Relaxed structures: Sn

Hydrostatic pressure was applied to Sn. The atoms and the lattice relaxed at each pressure.

Sn (Fd-3m), relaxed in MS-B86bl (VASP):
{"group": "Fd-3m", "origin": 2, "cell": {"a": 6.588}, "sites": [["Sn", "8a", 0.125, 0.125, 0.125]]}

Sn (Fd-3m), at 0.5 GPa, relaxed in PBEsol (Quantum ESPRESSO):
{"group": "Fd-3m", "origin": 2, "cell": {"a": 6.504}, "sites": [["Sn", "8a", 0.125, 0.125, 0.125]]}

Sn (Fd-3m), at 0.5 GPa, relaxed in LDA (GPAW):
{"group": "Fd-3m", "origin": 2, "cell": {"a": 6.437}, "sites": [["Sn", "8a", 0.125, 0.125, 0.125]]}

Sn (Fd-3m), at 0.5 GPa, relaxed in MS-B86bl (VASP):
{"group": "Fd-3m", "origin": 2, "cell": {"a": 6.559}, "sites": [["Sn", "8a", 0.125, 0.125, 0.125]]}

Sn (Fd-3m), at 1 GPa, relaxed in PBEsol (Quantum ESPRESSO):
{"group": "Fd-3m", "origin": 2, "cell": {"a": 6.481}, "sites": [["Sn", "8a", 0.125, 0.125, 0.125]]}

Sn (Fd-3m), at 1 GPa, relaxed in LDA (GPAW):
{"group": "Fd-3m", "origin": 2, "cell": {"a": 6.415}, "sites": [["Sn", "8a", 0.125, 0.125, 0.125]]}

Sn (Fd-3m), at 1 GPa, relaxed in MS-B86bl (VASP):
{"group": "Fd-3m", "origin": 2, "cell": {"a": 6.533}, "sites": [["Sn", "8a", 0.125, 0.125, 0.125]]}

Sn (Fd-3m), at 2 GPa, relaxed in LDA (GPAW):
{"group": "Fd-3m", "origin": 2, "cell": {"a": 6.374}, "sites": [["Sn", "8a", 0.125, 0.125, 0.125]]}

Sn (Fd-3m), at 2 GPa, relaxed in MS-B86bl (VASP):
{"group": "Fd-3m", "origin": 2, "cell": {"a": 6.487}, "sites": [["Sn", "8a", 0.125, 0.125, 0.125]]}
